Relaxed structures: LaIBr

In LaIBr, every La atom was replaced by Dy or Lu. Each began in the structure of LaIBr, and the atoms and the lattice relaxed within its symmetry.

LaIBr (P21/m), relaxed in r2SCAN+D3(BJ) (VASP):
{"group": "P2_1/m", "cell": {"a": 7.254, "b": 4.204, "c": 7.27, "beta": 90.64}, "sites": [["Br", "2e", 0.414, 0.25, 0.7315], ["I", "2e", 0.0886, 0.25, 0.2782], ["La", "2e", 0.2689, 0.75, 0.9942]]}

LaIBr (P21/m), relaxed in HSE06+D3(BJ) (our DFT code):
{"group": "P2_1/m", "cell": {"a": 7.011, "b": 4.131, "c": 7.091, "beta": 90.19}, "sites": [["Br", "2e", 0.4159, 0.25, 0.725], ["I", "2e", 0.0923, 0.25, 0.2902], ["La", "2e", 0.2621, 0.75, 0.9928]]}

LaIBr (P21/m), relaxed in rev-vdW-DF2 (CP2K):
{"group": "P2_1/m", "cell": {"a": 7.205, "b": 4.199, "c": 7.325, "beta": 90.76}, "sites": [["Br", "2e", 0.4142, 0.25, 0.7302], ["I", "2e", 0.092, 0.25, 0.2841], ["La", "2e", 0.263, 0.75, 0.9939]]}

LaIBr (P21/m), relaxed in vdW-DF-C09 (SIESTA):
{"group": "P2_1/m", "cell": {"a": 7.1, "b": 4.138, "c": 7.191, "beta": 90.58}, "sites": [["Br", "2e", 0.4162, 0.25, 0.7257], ["I", "2e", 0.0925, 0.25, 0.2898], ["La", "2e", 0.2615, 0.75, 0.9923]]}

DyIBr (P21/m), spin-polarized, relaxed in r2SCAN+D3(BJ) (VASP):
{"group": "P2_1/m", "cell": {"a": 6.846, "b": 4.301, "c": 7.398, "beta": 91.13}, "sites": [["Br", "2e", 0.2411, 0.25, 0.584], ["Dy", "2e", 0.0093, 0.75, 0.743], ["I", "2e", 0.2696, 0.75, 0.096]]}

DyIBr (P21/m), spin-polarized, relaxed in HSE06+D3(BJ) (our DFT code):
{"group": "P2_1/m", "cell": {"a": 6.402, "b": 4.417, "c": 7.666, "beta": 90.52}, "sites": [["Br", "2e", 0.2539, 0.25, 0.5693], ["Dy", "2e", 0.0292, 0.75, 0.7403], ["I", "2e", 0.2697, 0.75, 0.1013]]}

LuIBr (P21/m), relaxed in HSE06+D3(BJ) (our DFT code):
{"group": "P2_1/m", "cell": {"a": 6.613, "b": 3.867, "c": 6.861, "beta": 90.88}, "sites": [["Br", "2e", 0.4121, 0.25, 0.7417], ["I", "2e", 0.0922, 0.25, 0.2762], ["Lu", "2e", 0.2628, 0.75, 0.9956]]}

LuIBr (P21/m), relaxed in vdW-DF-C09 (SIESTA):
{"group": "P2_1/m", "cell": {"a": 6.676, "b": 3.88, "c": 6.906, "beta": 90.46}, "sites": [["Br", "2e", 0.4144, 0.25, 0.737], ["I", "2e", 0.0877, 0.25, 0.2698], ["Lu", "2e", 0.2711, 0.75, 0.9948]]}

DyIBr (P21/m), held on the lattice of LaIBr, spin-polarized, relaxed in rVV10 (our DFT code):
{"group": "P2_1/m", "cell": {"a": 7.188, "b": 4.24, "c": 7.311, "beta": 90.65}, "sites": [["Br", "2e", 0.2392, 0.25, 0.5843], ["Dy", "2e", 0.0058, 0.75, 0.7444], ["I", "2e", 0.2713, 0.75, 0.0915]]}

DyIBr (P21/m), held on the lattice of LaIBr, spin-polarized, relaxed in r2SCAN+D3(BJ) (VASP):
{"group": "P2_1/m", "cell": {"a": 7.249, "b": 4.205, "c": 7.271, "beta": 90.66}, "sites": [["Br", "2e", 0.4145, 0.25, 0.7691], ["Dy", "2e", 0.2548, 0.75, 0.9958], ["I", "2e", 0.0907, 0.25, 0.2654]]}

DyIBr (P21/m), held on the lattice of LaIBr, spin-polarized, relaxed in HSE06+D3(BJ) (our DFT code):
{"group": "P2_1/m", "cell": {"a": 7.016, "b": 4.13, "c": 7.086, "beta": 90.21}, "sites": [["Br", "2e", 0.4182, 0.25, 0.752], ["Dy", "2e", 0.2554, 0.75, 0.99], ["I", "2e", 0.0943, 0.25, 0.2775]]}
